Relaxed structures: Pd7GaAs2

In Pd7GaAs2, one Ga atom in 5 was replaced by Si or Pb. All runs used one cell of 50 atoms, in which the atoms and the lattice relaxed.

Pd7GaAs2 (I4/mmm), relaxed in r2SCAN+rVV10:
{"group": "I4/mmm", "cell": {"a": 3.956, "c": 20.027}, "sites": [["As", "4e", 0, 0, 0.1698], ["Ga", "2b", 0, 0, 0.5], ["Pd", "2a", 0, 0, 0], ["Pd", "4d", 0, 0.5, 0.25], ["Pd", "8g", 0, 0.5, 0.0953]]}

Si substituting for Ga in Pd7GaAs2 (I4/mmm), 1 in 5, relaxed in r2SCAN:
{"group": "C2/m", "cell": {"a": 12.432, "b": 20.304, "c": 8.805, "beta": 134.5}, "sites": [["As", "4h", 0, 0.1715, 0.5], ["As", "8j", 0.1019, 0.3318, 0.8818], ["As", "8j", 0.2108, 0.1683, 0.3015], ["Ga", "4i", 0.0977, 0, 0.8858], ["Ga", "4i", 0.2132, 0.5, 0.3164], ["Pd", "2c", 0, 0, 0.5], ["Pd", "4g", 0, 0.1009, 0], ["Pd", "4g", 0, 0.2471, 0], ["Pd", "4g", 0, 0.3888, 0], ["Pd", "4i", 0.0847, 0.5, 0.929], ["Pd", "4i", 0.1737, 0, 0.2869], ["Pd", "8j", 0.1002, 0.4121, 0.4045], ["Pd", "8j", 0.1006, 0.25, 0.3987], ["Pd", "8j", 0.1021, 0.1006, 0.4037], ["Pd", "8j", 0.1959, 0.4215, 0.7974], ["Pd", "8j", 0.2003, 0.0962, 0.8021], ["Pd", "8j", 0.2031, 0.2444, 0.8032], ["Si", "2d", 0, 0.5, 0.5]]}

Si substituting for Ga in Pd7GaAs2 (I4/mmm), 1 in 5, relaxed in PBEsol:
{"group": "C2/m", "cell": {"a": 12.336, "b": 20.234, "c": 8.732, "beta": 134.65}, "sites": [["As", "4h", 0, 0.1705, 0.5], ["As", "8j", 0.099, 0.3312, 0.8791], ["As", "8j", 0.2137, 0.1689, 0.305], ["Ga", "4i", 0.1, 0, 0.8877], ["Ga", "4i", 0.2134, 0.5, 0.3174], ["Pd", "2c", 0, 0, 0.5], ["Pd", "4g", 0, 0.1033, 0], ["Pd", "4g", 0, 0.2484, 0], ["Pd", "4g", 0, 0.3902, 0], ["Pd", "4i", 0.0885, 0.5, 0.9302], ["Pd", "4i", 0.1703, 0, 0.2772], ["Pd", "8j", 0.1006, 0.4134, 0.4047], ["Pd", "8j", 0.1007, 0.2479, 0.3989], ["Pd", "8j", 0.1021, 0.0997, 0.4024], ["Pd", "8j", 0.196, 0.4197, 0.7976], ["Pd", "8j", 0.2007, 0.097, 0.8025], ["Pd", "8j", 0.2026, 0.2442, 0.8031], ["Si", "2d", 0, 0.5, 0.5]]}

Si substituting for Ga in Pd7GaAs2 (I4/mmm), 1 in 5, relaxed in r2SCAN+rVV10:
{"group": "C2/m", "cell": {"a": 12.367, "b": 20.229, "c": 8.761, "beta": 134.42}, "sites": [["As", "4h", 0, 0.1714, 0.5], ["As", "8j", 0.1018, 0.3317, 0.8811], ["As", "8j", 0.2112, 0.1684, 0.301], ["Ga", "4i", 0.0975, 0, 0.8857], ["Ga", "4i", 0.213, 0.5, 0.3161], ["Pd", "2c", 0, 0, 0.5], ["Pd", "4g", 0, 0.1007, 0], ["Pd", "4g", 0, 0.2472, 0], ["Pd", "4g", 0, 0.3888, 0], ["Pd", "4i", 0.0845, 0.5, 0.9283], ["Pd", "4i", 0.1744, 0, 0.2876], ["Pd", "8j", 0.1002, 0.4119, 0.4044], ["Pd", "8j", 0.1007, 0.2499, 0.3987], ["Pd", "8j", 0.1022, 0.1006, 0.4035], ["Pd", "8j", 0.1961, 0.4214, 0.7978], ["Pd", "8j", 0.2004, 0.0962, 0.8021], ["Pd", "8j", 0.2032, 0.2439, 0.8033], ["Si", "2d", 0, 0.5, 0.5]]}

Pb substituting for Ga in Pd7GaAs2 (I4/mmm), 1 in 5, relaxed in r2SCAN:
{"group": "I4/m", "cell": {"a": 8.907, "c": 20.237}, "sites": [["As", "4e", 0, 0, 0.1705], ["As", "16i", 0.1013, 0.698, 0.3294], ["Ga", "8h", 0.1013, 0.7021, 0], ["Pb", "2b", 0, 0, 0.5], ["Pd", "2a", 0, 0, 0], ["Pd", "4d", 0, 0.5, 0.25], ["Pd", "8g", 0, 0.5, 0.0964], ["Pd", "8h", 0.1015, 0.693, 0.5], ["Pd", "16i", 0.0967, 0.2002, 0.0957], ["Pd", "16i", 0.0998, 0.1997, 0.2505], ["Pd", "16i", 0.1037, 0.206, 0.4018]]}

Pb substituting for Ga in Pd7GaAs2 (I4/mmm), 1 in 5, relaxed in PBEsol:
{"group": "I4/m", "cell": {"a": 8.829, "c": 20.153}, "sites": [["As", "4e", 0, 0, 0.1708], ["As", "16i", 0.1014, 0.698, 0.3292], ["Ga", "8h", 0.1015, 0.7019, 0], ["Pb", "2b", 0, 0, 0.5], ["Pd", "2a", 0, 0, 0], ["Pd", "4d", 0, 0.5, 0.25], ["Pd", "8g", 0, 0.5, 0.0966], ["Pd", "8h", 0.1014, 0.693, 0.5], ["Pd", "16i", 0.0969, 0.2001, 0.0958], ["Pd", "16i", 0.0997, 0.1997, 0.2506], ["Pd", "16i", 0.1034, 0.2055, 0.4018]]}

Pb substituting for Ga in Pd7GaAs2 (I4/mmm), 1 in 5, relaxed in r2SCAN+rVV10:
{"group": "I4/m", "cell": {"a": 8.868, "c": 20.155}, "sites": [["As", "4e", 0, 0, 0.1705], ["As", "16i", 0.1014, 0.6979, 0.3294], ["Ga", "8h", 0.1014, 0.702, 0], ["Pb", "2b", 0, 0, 0.5], ["Pd", "2a", 0, 0, 0], ["Pd", "4d", 0, 0.5, 0.25], ["Pd", "8g", 0, 0.5, 0.0962], ["Pd", "8h", 0.1015, 0.6935, 0.5], ["Pd", "16i", 0.0967, 0.2002, 0.0956], ["Pd", "16i", 0.0997, 0.1997, 0.2505], ["Pd", "16i", 0.1036, 0.2058, 0.4018]]}
